Relaxed structures: Hf3Zr4TiN8

One point defect at a time was put into Hf3Zr4TiN8: N vacancy (site 8 of 8); Hf-on-Zr antisite (site 1 of 4); N interstitial. The perfect cell has 48 atoms. Its lattice was held, and the atoms relaxed.

Hf3Zr4TiN8 (Cm), relaxed in r2SCAN:
{"group": "Cm", "cell": {"a": 5.543, "b": 3.2, "c": 20.964, "beta": 95.06}, "sites": [["Hf", "2a", 0.3112, 0.5, 0.4337], ["Hf", "2a", 0.3137, 0, 0.9412], ["Hf", "2a", 0.4383, 0.5, 0.8149], ["N", "2a", 0.0006, 0, 0.0019], ["N", "2a", 0.1241, 0, 0.3724], ["N", "2a", 0.126, 0.5, 0.8781], ["N", "2a", 0.2477, 0.5, 0.2433], ["N", "2a", 0.2515, 0, 0.7544], ["N", "2a", 0.3749, 0.5, 0.6246], ["N", "2a", 0.377, 0, 0.1308], ["N", "2a", 0.4982, 0, 0.4945], ["Ti", "2a", 0.0625, 0, 0.1872], ["Zr", "2a", 0.0627, 0.5, 0.6882], ["Zr", "2a", 0.187, 0, 0.5609], ["Zr", "2a", 0.1892, 0.5, 0.068], ["Zr", "2a", 0.4353, 0, 0.306]]}

Hf3Zr4TiN8 (Cm), relaxed in PBEsol:
{"group": "Cm", "cell": {"a": 5.507, "b": 3.179, "c": 20.818, "beta": 95.06}, "sites": [["Hf", "2a", 0.0617, 0, 0.1851], ["Hf", "2a", 0.1862, 0.5, 0.0588], ["Hf", "2a", 0.1888, 0, 0.5664], ["N", "2a", 0.0017, 0.5, 0.5051], ["N", "2a", 0.1229, 0.5, 0.8688], ["N", "2a", 0.1252, 0, 0.3755], ["N", "2a", 0.2487, 0.5, 0.2462], ["N", "2a", 0.2523, 0, 0.7569], ["N", "2a", 0.374, 0, 0.1219], ["N", "2a", 0.3761, 0.5, 0.6282], ["N", "2a", 0.4991, 0.5, 0.9975], ["Ti", "2a", 0.4375, 0.5, 0.8128], ["Zr", "2a", 0.0646, 0.5, 0.694], ["Zr", "2a", 0.3107, 0, 0.9319], ["Zr", "2a", 0.3131, 0.5, 0.4392], ["Zr", "2a", 0.4373, 0, 0.3119]]}

A neutral N vacancy (site 8 of 8) in Hf3Zr4TiN8 (Cm), 48-atom cell, relaxed in r2SCAN:
47
Lattice="4.8 -2.7713 0 4.8 2.7713 0 -1.6 0.9238 20.8829" pbc="T T T"
N -0.001 0 0.056
N 3.202 -0.002 0.055
N 6.403 -0.001 0.055
Zr 3.199 -1.847 1.412
Zr 1.602 0.922 1.403
Zr 4.802 0.923 1.403
N 1.606 -0.928 2.725
N 4.796 -0.928 2.723
N 3.201 1.853 2.723
Ti 0.007 -0.004 3.92
Ti 3.2 0.005 3.924
Ti 6.396 -0.003 3.924
N 3.201 -1.848 5.071
N 1.601 0.925 5.077
N 4.799 0.923 5.077
Zr 1.6 -0.923 6.38
Zr 4.8 -0.925 6.382
Zr 3.201 1.848 6.382
N 0.001 0 7.778
N 3.199 -0.001 7.778
N 6.4 0.001 7.778
Hf 3.202 -1.848 9.067
Hf 1.6 0.925 9.065
Hf 4.799 0.924 9.065
N 1.598 -0.923 10.331
N 4.801 -0.923 10.318
N 3.2 1.846 10.318
Zr -0.007 0.004 11.711
Zr 3.205 0.003 11.709
Zr 6.399 -0.006 11.709
N 3.193 -1.843 13.052
N 1.599 0.918 13.055
N 4.805 0.928 13.055
Zr 1.602 -0.925 14.376
Zr 4.797 -0.924 14.385
Zr 3.198 1.85 14.385
N 0.001 0 15.737
N 3.196 0.001 15.739
N 6.398 0.003 15.739
Hf 3.235 -1.868 17.022
Hf 4.761 0.903 17.018
Hf 1.599 0.968 17.018
N 4.8 -0.924 18.336
N 3.2 1.848 18.336
Hf -0.034 0.019 19.651
Hf 3.237 0.021 19.654
Hf 6.401 -0.043 19.654

A neutral N vacancy (site 8 of 8) in Hf3Zr4TiN8 (Cm), 48-atom cell, relaxed in PBEsol:
47
Lattice="4.7689 -2.7533 0 4.7689 2.7533 0 -1.5896 0.9178 20.7371" pbc="T T T"
N -0.004 0.002 0.059
N 3.181 -0.005 0.058
N 6.364 0.001 0.058
Zr 3.178 -1.835 1.401
Zr 1.591 0.916 1.405
Zr 4.771 0.918 1.405
N 1.596 -0.922 2.716
N 4.764 -0.922 2.715
N 3.18 1.842 2.715
Ti 0.005 -0.003 3.892
Ti 3.18 0.003 3.894
Ti 6.356 -0.002 3.894
N 3.18 -1.836 5.033
N 1.59 0.919 5.038
N 4.768 0.917 5.038
Zr 1.589 -0.918 6.338
Zr 4.769 -0.918 6.34
Zr 3.18 1.836 6.34
N 0 0 7.712
N 3.179 -0.001 7.712
N 6.359 0.001 7.712
Hf 3.18 -1.836 9
Hf 1.59 0.918 8.998
Hf 4.769 0.918 8.998
N 1.588 -0.917 10.267
N 4.77 -0.917 10.257
N 3.179 1.834 10.257
Zr -0.004 0.002 11.626
Zr 3.182 0.002 11.625
Zr 6.358 -0.003 11.625
N 3.172 -1.831 12.955
N 1.589 0.911 12.957
N 4.774 0.922 12.957
Zr 1.591 -0.919 14.28
Zr 4.767 -0.918 14.276
Zr 3.178 1.838 14.276
N 0.004 -0.002 15.625
N 3.174 -0.001 15.626
N 6.357 0.006 15.626
Hf 3.224 -1.861 16.893
Hf 4.721 0.891 16.89
Hf 1.589 0.973 16.89
N 4.769 -0.918 18.209
N 3.18 1.836 18.209
Hf 6.359 -0.054 19.527
Hf -0.044 0.026 19.524
Hf 3.226 0.027 19.527

A neutral Hf-on-Zr antisite (site 1 of 4) in Hf3Zr4TiN8 (Cm), 48-atom cell, relaxed in r2SCAN:
48
Lattice="4.8 -2.7713 0 4.8 2.7713 0 -1.6 0.9238 20.8829" pbc="T T T"
N 3.225 0.014 0.061
N 6.375 0.015 0.06
N 4.8 2.742 0.061
Zr 3.2 -1.847 1.414
Zr 1.599 0.923 1.414
Hf 4.799 0.924 1.427
N 4.8 -0.892 2.71
N 3.227 1.832 2.71
N 6.373 1.832 2.71
Ti 0.001 0.006 3.91
Ti 3.196 -0.004 3.91
Ti 6.405 -0.003 3.908
N 3.2 -1.848 5.067
N 1.6 0.924 5.067
N 4.8 0.924 5.079
Zr 1.604 -0.922 6.383
Zr 4.8 -0.928 6.383
Zr 3.195 1.85 6.381
N 3.2 0.001 7.772
N 6.4 0 7.772
N 4.8 2.771 7.772
Hf 3.2 -1.848 9.056
Hf 1.6 0.924 9.056
Hf 4.8 0.924 9.052
N 1.6 -0.923 10.324
N 4.8 -0.924 10.324
N 3.2 1.848 10.325
Zr 0 0 11.714
Zr 3.2 -0.001 11.714
Zr 6.4 0 11.714
N 3.2 -1.847 13.045
N 1.6 0.923 13.045
N 4.8 0.924 13.045
Zr 4.8 -0.923 14.374
Zr 3.2 1.848 14.375
Zr 6.399 1.847 14.374
N 0 0 15.76
N 3.2 0 15.76
N 6.4 0 15.759
Hf 3.2 -1.846 17.024
Hf 1.599 0.923 17.024
Hf 4.802 0.923 17.025
N 1.6 -0.924 18.343
N 4.8 -0.924 18.343
N 3.2 1.848 18.344
Hf 0.003 0.003 19.659
Hf 3.199 -0.004 19.659
Hf 6.397 0.001 19.66

A neutral Hf-on-Zr antisite (site 1 of 4) in Hf3Zr4TiN8 (Cm), 48-atom cell, relaxed in PBEsol:
48
Lattice="4.7689 -2.7533 0 4.7689 2.7533 0 -1.5896 0.9178 20.7371" pbc="T T T"
N 3.2 0.012 0.07
N 6.338 0.012 0.069
N 4.769 2.73 0.07
Zr 3.179 -1.835 1.41
Zr 1.589 0.918 1.41
Hf 4.768 0.918 1.417
N 4.769 -0.892 2.703
N 3.202 1.823 2.703
N 6.336 1.823 2.703
Ti 0.001 0.005 3.882
Ti 3.175 -0.003 3.882
Ti 6.363 -0.003 3.881
N 3.179 -1.836 5.03
N 1.59 0.918 5.03
N 4.769 0.918 5.037
Zr 1.592 -0.916 6.341
Zr 4.769 -0.921 6.341
Zr 3.176 1.837 6.339
N 3.179 0.001 7.707
N 6.359 0 7.707
N 4.769 2.753 7.707
Hf 3.179 -1.836 8.99
Hf 1.59 0.918 8.99
Hf 4.769 0.918 8.988
N 1.59 -0.917 10.262
N 4.769 -0.918 10.262
N 3.179 1.836 10.262
Zr 0 0 11.629
Zr 3.179 0 11.629
Zr 6.358 0 11.629
N 3.179 -1.835 12.951
N 1.59 0.918 12.951
N 4.769 0.918 12.951
Zr 1.589 -0.918 14.271
Zr 4.769 -0.917 14.271
Zr 3.179 1.835 14.272
N 0 0 15.636
N 3.179 0 15.636
N 6.358 0 15.636
Hf 3.179 -1.834 16.904
Hf 1.589 0.917 16.904
Hf 4.77 0.917 16.905
N 1.59 -0.918 18.215
N 4.769 -0.918 18.215
N 3.179 1.836 18.216
Hf 0.003 0.002 19.522
Hf 3.179 -0.004 19.522
Hf 6.356 0.001 19.523

A neutral N interstitial in Hf3Zr4TiN8 (Cm), 48-atom cell, relaxed in r2SCAN:
49
Lattice="4.8 -2.7713 0 4.8 2.7713 0 -1.6 0.9238 20.8829" pbc="T T T"
N 4.839 -2.725 0.006
N 3.253 0.068 0.018
N 6.429 0.067 0.004
Zr 3.263 -1.786 1.33
Zr 1.653 1.001 1.33
Zr 4.878 1.007 1.433
N 1.751 -0.8 2.643
N 4.85 -0.845 2.675
N 3.261 1.906 2.675
Ti 6.616 -0.063 3.866
Ti 3.17 0.026 3.876
Ti 0.018 0.275 3.871
N 5.24 1.215 4.548
N 8.007 0.882 5.097
N 1.534 1.007 5.096
N 4.41 0.738 5.54
Zr 6.263 1.803 6.401
Zr 4.676 -1.093 6.555
Zr 2.956 1.879 6.557
N 3.046 -0.051 7.87
N 6.233 -0.01 7.924
N 4.674 2.69 7.924
Hf 4.678 0.89 9.139
Hf 1.474 0.879 9.167
Hf 7.863 0.896 9.167
N 4.689 -0.956 10.421
N 3.084 1.825 10.424
N 6.288 1.82 10.426
Zr 3.109 -0.017 11.786
Zr 6.303 -0.009 11.796
Zr 4.713 2.753 11.794
N 1.529 0.919 13.104
N 4.726 0.919 13.106
N 7.928 0.921 13.103
Zr 4.746 -0.914 14.413
Zr 3.149 1.852 14.405
Zr 6.348 1.855 14.419
N -0.03 0.019 15.778
N 3.168 0.021 15.783
N 6.368 0.018 15.78
Hf 3.186 -1.824 17.031
Hf 1.585 0.955 17.036
Hf 4.779 0.953 17.038
N 1.604 -0.882 18.331
N 4.806 -0.886 18.332
N 3.206 1.889 18.329
Hf 0.017 0.049 19.644
Hf 3.23 0.059 19.636
Hf 6.435 0.05 19.635

A neutral N interstitial in Hf3Zr4TiN8 (Cm), 48-atom cell, relaxed in PBEsol:
49
Lattice="4.7689 -2.7533 0 4.7689 2.7533 0 -1.5896 0.9178 20.7371" pbc="T T T"
N 4.806 -2.706 0.02
N 3.228 0.066 0.031
N 6.387 0.064 0.018
Zr 3.238 -1.775 1.33
Zr 1.64 0.993 1.33
Zr 4.843 0.998 1.418
N 1.729 -0.801 2.634
N 4.815 -0.835 2.666
N 3.242 1.888 2.665
Ti 6.567 -0.078 3.842
Ti 0.003 0.275 3.845
Ti 3.141 0.02 3.853
N 5.208 1.208 4.497
N 7.946 0.882 5.07
N 1.525 0.989 5.069
N 4.387 0.736 5.479
Zr 6.226 1.795 6.355
Zr 4.648 -1.075 6.513
Zr 2.948 1.865 6.515
N 3.027 -0.05 7.797
N 6.197 -0.005 7.854
N 4.65 2.674 7.854
Hf 1.469 0.876 9.101
Hf 4.649 0.886 9.075
Hf 7.817 0.891 9.101
N 4.662 -0.947 10.356
N 3.068 1.815 10.359
N 6.25 1.81 10.361
Zr 3.091 -0.015 11.701
Zr 6.266 -0.009 11.708
Zr 4.684 2.737 11.706
N 1.521 0.914 13.01
N 4.696 0.914 13.011
N 7.878 0.916 13.009
Zr 4.716 -0.908 14.311
Zr 3.129 1.841 14.305
Zr 6.307 1.843 14.316
N -0.031 0.019 15.657
N 3.147 0.021 15.66
N 6.327 0.018 15.658
Hf 3.165 -1.811 16.913
Hf 1.574 0.948 16.916
Hf 4.749 0.947 16.919
N 1.592 -0.877 18.205
N 4.774 -0.88 18.206
N 3.185 1.876 18.203
Hf 0.018 0.049 19.508
Hf 6.39 0.05 19.499
Hf 3.206 0.056 19.5
